Sm2Mn2Fe13Al2 (C2/m)

The starting structure is Materials Project mp-1219246.

VASP relaxed the atoms and the lattice in PBE, with PBE PAW potentials (Al, Mn_pv, Fe_pv, Sm_3), a 520 eV cutoff, Gaussian smearing of 0.1 eV and 4×4×4 k-points along the computed cell's own vectors. The spins are collinear and spin–orbit coupling is left out, so no moment has an orbital part. An atom's moment is the part within a sphere round it, so the atoms' moments needn't add up to the cell's. In a test, such moments on V to Ni lay typically 0.2 to 0.4 μB from measured ordered moments.

Computing times, on virtual CPUs of a shared Intel Xeon server
Method | k-points | Work | Runs | Total CPU time
PBE (VASP) | 4×4×4 | 1 cell of 19 atoms, relaxed | 6 | 24 h
A total includes any relaxation, mostly from another method's geometry, and further runs for band edges, spin states, other properties or references, whose cells and meshes can differ.

The 4f electrons of Sm are frozen in the core, as in Sm³⁺, so no computed moment includes theirs. By Hund's rules the free ion has 0.71 μB, from spin and orbit together, and a crystal's field can lower that. The PBE formation energy is against the pure elements, each relaxed by the same method, and has no fitted corrections. In a test on known compounds, such values lay typically 0.05 eV per atom from measured enthalpies, and over 0.18 in one case of ten. It doesn't show whether the crystal is stable against other compounds.

The crystal is monoclinic (C2/m). Its 19-atom cell in POSCAR format:
Sm2Mn2Fe13Al2
1.0
4.8203 -4.204 -0.0157
4.8203 4.204 -0.0157
-1.1737 0 6.3158
Al Mn Fe Sm
2 2 13 2
Direct
0.1004 0.1004 0.896
0.8996 0.8996 0.104
0.5 0 0
0 0.5 0
0.6614 0.6614 0.8474
0.1576 0.6592 0.3386
0.6592 0.1576 0.3386
0.3386 0.3386 0.1526
0.8424 0.3408 0.6614
0.3408 0.8424 0.6614
0.2969 0.7031 0
0.9992 0.2941 0.2905
0.7059 0.0008 0.7095
0.0008 0.7059 0.7095
0.2941 0.9992 0.2905
0.7031 0.2969 0
0 0 0.5
0.3469 0.3469 0.6507
0.6531 0.6531 0.3493

Spin moments in μB, without the 4f electrons of Sm, in the same order of atoms:
PBE: −0.06 −0.06 0.31 0.31 1.69 1.94 1.94 1.69 1.94 1.94 1.93 2.09 2.09 2.09 2.09 1.93 1.86 −0.23 −0.23

Property | Method and value
Net spin moment of the 19-atom cell, without the 4f electrons of Sm | PBE gives 24.40 μB
Formation energy | PBE gives −0.035 eV/atom
Volume | PBE gives 13.46 Å³ per atom

In PBE the state given has parallel spins, and no gap or one of under 0.1 eV. Its spins started with sizes of 4 μB on Mn and 3 μB on Fe. The crystal was first relaxed from a start with parallel spins, and one other pattern of signs was then tried at that geometry. That ended with much the same moments as the first. An order that wasn't tried may lie lower. The relaxation kept the symmetry of the atoms and their starting spins. Any distortions of under 0.02 Å were then averaged out.